Crystal record: HRhS2 (Pmn21)

The starting structure is a calculated one from the Alexandria database (agm003078274).

Structure relaxed by HSE06+D3 in the program VASP. Relaxed separately: r2SCAN+D3(BJ) (VASP), the machine-learned potential PET-MAD-S 1.6+D3(BJ) and r2SCAN+rVV10 (VASP).

Computing times, on virtual CPUs of a shared Intel Xeon server
Method | k-points | One run
HSE06+D3 (VASP) | 5×2×4 | not given
r2SCAN+D3(BJ) (VASP) | 7×3×5 | not given
r2SCAN+rVV10 (VASP) | 7×3×5 | not given
sX-LDA (VASP) | 4×2×3 | not given
PET-MAD-S 1.6+D3(BJ) | n/a | under 1 s on 1 CPU
PBEsol+DMFT (w2dynamics) | 10×8×4 | 7 min on 8 CPUs
One run is the wall time to compute the 8-atom cell from scratch, at fixed geometry with those k-points, plus any analysis of its bands, orbitals and charges, which differs between methods. Semilocal runs correct the energies, forces and stresses of HSE06+D3 (VASP) for a coarse k-mesh, and a single run's time leaves them out. DMFT's k-points and times are for primitive cells, which can have fewer atoms, and one run covers its bands and all the iterations of its loop.

The formation energy's elemental references include the S8 molecule. HSE06+D3 (VASP): In tests on layered crystals, this functional mostly had a layer's own lattice within 1%, but put the layers 2 to 3% too far apart. The HSE06+D3 k-mesh is coarse, which can put its gap about 0.05 eV off. A review of the runs doubts the band gap from sX-LDA (VASP), as the k-points may have missed a band edge, or a crossing of bands.

The crystal is orthorhombic (Pmn21). Its primitive cell in POSCAR format:
HRhS2
1.0
0 3.5237 0
0 0 7.8018
4.5909 0 0
H S Rh
2 4 2
Direct
0 0.6089 0.7692
0.5 0.3911 0.2692
0 0.0663 0.4952
0.5 0.9337 0.9952
0 0.6642 0.4925
0.5 0.3358 0.9925
0 0.1337 0.9985
0.5 0.8663 0.4985

Rh has 6 S at 2.34 to 2.37 Å.

Property | HSE06+D3 | r2SCAN+D3(BJ) | PET-MAD-S 1.6+D3(BJ) | r2SCAN+rVV10
Band gap (eV) | 1.45 | 0.54 | n/a | 0.52
Formation energy (eV/atom) | n/a | −0.483 | −0.514 | n/a
Volume per atom (Å³) | 15.78 | 15.60 | 15.76 | 15.71
Bulk modulus (GPa) | n/a | n/a | 43 | n/a
Harmonic-mean electron mass (m_e) | n/a | 0.338 | n/a | 0.337
Harmonic-mean hole mass (m_e) | n/a | 0.88 | n/a | 0.88

In HSE06+D3 the gap is indirect; the valence edge is mainly S p and Rh d; the conduction edge is mainly Rh d. HLE16 in the program VASP disagrees on the harmonic-mean hole mass, giving 1.16 m_e. Local-orbital LDA in the program GPAW disagrees on the harmonic-mean electron mass, giving 0.242 m_e. Dynamical mean-field theory (PBEsol+DMFT in w2dynamics; U = 4.5 eV and J = 0.67 eV on Rh d; a static U of 3 eV on S p) describes the paramagnet at 600 K. Such results depend on U and J, and a gap is typically 0.6 eV off. The paramagnet is an insulator, whose states are 41% Rh d just below the gap and 63% just above. It has a gap of about 0.7 eV and no large unscreened d moment.

At 0 K, PET-MAD-S 1.6+D3(BJ) finds no imaginary vibration in a supercell of 32 atoms.